Relaxed structures: CuWO4

In CuWO4, one W atom in 4 was replaced by Nb or Ta. All runs used one cell of 24 atoms, in which the atoms and the lattice relaxed.

CuWO4 (P21/c), spin-polarized, not the ground state, relaxed in r2SCAN:
{"group": "P2_1/c", "cell": {"a": 5.367, "b": 4.641, "c": 5.605, "beta": 109.47}, "sites": [["Cu", "2a", 0, 0, 0], ["O", "4e", 0.1907, 0.7028, 0.9186], ["O", "4e", 0.3548, 0.2075, 0.1805], ["W", "2d", 0.5, 0, 0.5]]}

CuWO4 (P21/c), spin-polarized, not the ground state, relaxed in PBEsol:
{"group": "P2_1/c", "cell": {"a": 5.357, "b": 4.636, "c": 5.601, "beta": 109.88}, "sites": [["Cu", "2a", 0, 0, 0], ["O", "4e", 0.1892, 0.7046, 0.9181], ["O", "4e", 0.3545, 0.2057, 0.1782], ["W", "2d", 0.5, 0, 0.5]]}

Nb substituting for W in CuWO4 (P21/c), 1 in 4, spin-polarized, not the ground state, relaxed in r2SCAN:
24
Lattice="3.3855 -0.0322 5.1676 -5.4171 4.6421 0.051 -5.4081 -4.6317 0.1015" pbc="T T T"
Cu 0 0 0
W -2.709 2.321 0.025
Nb -2.704 -2.316 0.051
Cu -5.413 0.005 0.076
O -6.605 -3.241 0.596
O -6.549 1.41 0.723
O -3.818 0.937 0.95
O -3.874 -3.704 1.014
O -7.985 -1.358 1.814
O -2.572 -1.343 1.792
O 0.189 -0.963 2.106
O -5.21 -0.976 2.165
Cu -1.011 -2.332 2.635
W 1.693 -0.016 2.584
Cu -1.016 2.305 2.609
W -3.72 -0.011 2.66
O -7.629 0.941 3.214
O -2.23 0.954 3.155
O -4.867 1.321 3.528
O 0.545 1.336 3.507
O -3.566 3.683 4.306
O -3.622 -0.959 4.37
O -0.891 -1.432 4.597
O -0.834 3.219 4.725

Nb substituting for W in CuWO4 (P21/c), 1 in 4, spin-polarized, not the ground state, relaxed in PBEsol (doubtful):
24
Lattice="3.3683 -0.0165 5.2552 -5.3333 4.6461 0.0291 -5.3319 -4.6444 0.057" pbc="T T T"
Nb -2.666 -2.322 0.028
Cu -5.333 0.001 0.043
Cu 0 0 0
W -2.667 2.323 0.015
O -6.493 -3.271 0.504
O -6.461 1.345 0.526
O -3.79 0.928 0.935
O -3.846 -3.747 0.986
O -7.853 -1.389 1.775
O -2.52 -1.37 1.797
O -5.146 -0.975 2.245
O 0.183 -0.974 2.22
W 1.684 -0.008 2.628
Cu -0.983 2.315 2.642
Cu -0.982 -2.33 2.656
W -3.648 -0.007 2.671
O -7.48 0.959 3.121
O -2.151 0.961 3.096
O -4.776 1.355 3.545
O 0.556 1.374 3.566
O -3.507 -0.942 4.406
O -3.451 3.732 4.355
O -0.836 -1.36 4.815
O -0.804 3.257 4.837

Ta substituting for W in CuWO4 (P21/c), 1 in 4, spin-polarized, not the ground state, relaxed in r2SCAN:
24
Lattice="3.3941 -0.0331 5.1642 -5.4237 4.6415 0.0463 -5.4118 -4.6276 0.0962" pbc="T T T"
Ta -2.706 -2.314 0.048
Cu 0 0 0
W -2.712 2.321 0.023
Cu -5.418 0.007 0.071
O -6.612 -3.238 0.586
O -6.547 1.416 0.728
O -3.82 0.939 0.946
O -3.865 -3.694 1.004
O -7.99 -1.352 1.806
O -2.573 -1.337 1.779
O 0.195 -0.962 2.102
O -5.21 -0.975 2.156
Cu -1.009 -2.33 2.63
W 1.697 -0.017 2.582
Cu -1.015 2.304 2.605
W -3.721 -0.01 2.653
O -7.636 0.943 3.204
O -2.231 0.956 3.15
O -4.868 1.318 3.527
O 0.549 1.333 3.501
O -3.576 3.675 4.302
O -3.621 -0.958 4.361
O -0.894 -1.435 4.578
O -0.829 3.219 4.721

Ta substituting for W in CuWO4 (P21/c), 1 in 4, spin-polarized, not the ground state, relaxed in PBEsol (doubtful):
24
Lattice="3.3752 -0.0235 5.2328 -5.3547 4.6397 0.0301 -5.3484 -4.6322 0.067" pbc="T T T"
Ta -2.674 -2.316 0.034
Cu -5.352 0.004 0.049
Cu 0 0 0
W -2.677 2.32 0.015
O -6.521 -3.264 0.523
O -6.466 1.355 0.59
O -3.806 0.927 0.93
O -3.84 -3.72 0.988
O -7.883 -1.378 1.783
O -2.541 -1.353 1.776
O -5.16 -0.978 2.234
O 0.188 -0.972 2.186
Cu -0.987 -2.328 2.65
W 1.688 -0.012 2.616
Cu -0.99 2.308 2.631
W -3.664 -0.008 2.665
O -7.516 0.956 3.144
O -2.168 0.962 3.096
O 0.555 1.362 3.547
O -4.787 1.337 3.554
O -3.488 3.705 4.342
O -3.522 -0.943 4.4
O -0.862 -1.371 4.74
O -0.806 3.248 4.807
